Relaxed structures: Ca2Ir4Ga3Al

One point defect at a time was put into Ca2Ir4Ga3Al: Ca vacancy; Ga vacancy (4-fold site). The perfect cell has 30 atoms. Its lattice was held, and the atoms relaxed.

Ca2Ir4Ga3Al (P-4m2), relaxed in r2SCAN:
{"group": "P-4m2", "cell": {"a": 4.219, "c": 10.18}, "sites": [["Al", "1d", 0, 0, 0.5], ["Ca", "2g", 0, 0.5, 0.7631], ["Ga", "1c", 0.5, 0.5, 0.5], ["Ga", "2g", 0, 0.5, 0.1273], ["Ir", "1a", 0, 0, 0], ["Ir", "1b", 0.5, 0.5, 0], ["Ir", "2g", 0, 0.5, 0.3706]]}

Ca2Ir4Ga3Al (P-4m2), relaxed in PBEsol:
{"group": "P-4m2", "cell": {"a": 4.17, "c": 10.274}, "sites": [["Al", "1d", 0, 0, 0.5], ["Ca", "2g", 0, 0.5, 0.7624], ["Ga", "1c", 0.5, 0.5, 0.5], ["Ga", "2g", 0, 0.5, 0.1293], ["Ir", "1a", 0, 0, 0], ["Ir", "1b", 0.5, 0.5, 0], ["Ir", "2g", 0, 0.5, 0.369]]}

A neutral Ca vacancy in Ca2Ir4Ga3Al (P-4m2), 30-atom cell, relaxed in r2SCAN:
29
Lattice="4.2187 4.2187 0 -8.4374 4.2187 0 0 0 10.1803" pbc="T T T"
Ir -4.219 4.219 0.019
Ir -2.109 6.328 0.021
Ga -2.07 4.179 1.309
Ga 2.109 4.219 1.325
Ga -6.367 4.259 1.309
Ca -4.218 2.11 2.412
Ca -4.219 6.327 2.412
Ir -6.298 4.194 3.78
Ir -2.139 4.244 3.78
Ir 2.109 4.219 3.782
Al 0.005 0.061 5.04
Ga -2.061 2.114 5.042
Ga 2.061 2.105 5.042
Al -0.005 4.158 5.04
Al -4.219 4.219 5.117
Ga -2.109 6.328 5.118
Ir 0 2.109 6.435
Ir 0.036 6.289 6.379
Ir -4.255 6.367 6.379
Ca -6.326 4.214 7.787
Ca -2.111 4.223 7.787
Ca 2.109 4.219 7.768
Ga 0 2.109 8.913
Ga -4.225 6.335 8.875
Ga 0.006 6.321 8.875
Ir -2.112 2.097 10.177
Ir 2.112 2.122 10.177
Ir 0.012 4.222 10.177
Ir 4.207 4.216 10.177

A neutral Ca vacancy in Ca2Ir4Ga3Al (P-4m2), 30-atom cell, relaxed in PBEsol:
29
Lattice="4.1698 4.1698 0 -8.3396 4.1698 0 0 0 10.2737" pbc="T T T"
Ir -4.17 4.17 0.027
Ir -2.085 6.255 0.028
Ga -2.033 4.118 1.343
Ga -6.307 4.222 1.343
Ga 2.085 4.17 1.371
Ca -4.172 2.09 2.448
Ca -4.168 6.25 2.448
Ir -6.219 4.132 3.8
Ir -2.121 4.207 3.8
Ir 2.085 4.17 3.81
Al 0.01 0.055 5.085
Ga -2.037 2.097 5.081
Ga 2.037 2.072 5.081
Al -0.01 4.114 5.085
Al -4.17 4.17 5.172
Ga -2.085 6.255 5.183
Ir 0 2.085 6.503
Ir 0.044 6.214 6.456
Ir -4.214 6.295 6.456
Ca -6.255 4.167 7.85
Ca -2.085 4.172 7.85
Ca 2.085 4.17 7.821
Ga -4.172 2.087 8.932
Ga -4.168 6.253 8.932
Ga 0 2.085 8.965
Ir -2.092 2.065 10.264
Ir 2.092 2.105 10.264
Ir 0.02 4.177 10.263
Ir 4.15 4.163 10.263

A neutral Ga vacancy (4-fold site) in Ca2Ir4Ga3Al (P-4m2), 30-atom cell, relaxed in r2SCAN:
{"group": "C222", "cell": {"a": 5.966, "b": 17.899, "c": 10.18}, "sites": [["Al", "2d", 0, 0, 0.5], ["Al", "4h", 0, 0.3281, 0.5], ["Ca", "4k", 0.25, 0.25, 0.7649], ["Ca", "8l", 0.2427, 0.0852, 0.2424], ["Ga", "4h", 0, 0.156, 0.5], ["Ga", "4k", 0.25, 0.25, 0.1181], ["Ga", "8l", 0.2434, 0.4204, 0.8537], ["Ir", "2a", 0, 0, 0], ["Ir", "2b", 0, 0.5, 0], ["Ir", "4g", 0, 0.1592, 0], ["Ir", "4g", 0, 0.3394, 0], ["Ir", "4k", 0.25, 0.25, 0.3687], ["Ir", "8l", 0.1791, 0.4384, 0.5958]]}

A neutral Ga vacancy (4-fold site) in Ca2Ir4Ga3Al (P-4m2), 30-atom cell, relaxed in PBEsol:
{"group": "C222", "cell": {"a": 5.897, "b": 17.691, "c": 10.274}, "sites": [["Al", "2d", 0, 0, 0.5], ["Al", "4h", 0, 0.3269, 0.5], ["Ca", "4k", 0.25, 0.25, 0.7663], ["Ca", "8l", 0.2399, 0.0864, 0.2444], ["Ga", "4h", 0, 0.1568, 0.5], ["Ga", "4k", 0.25, 0.25, 0.1171], ["Ga", "8l", 0.2413, 0.4212, 0.8478], ["Ir", "2a", 0, 0, 0], ["Ir", "2b", 0, 0.5, 0], ["Ir", "4g", 0, 0.1565, 0], ["Ir", "4g", 0, 0.3415, 0], ["Ir", "4k", 0.25, 0.25, 0.3648], ["Ir", "8l", 0.1729, 0.4399, 0.5963]]}
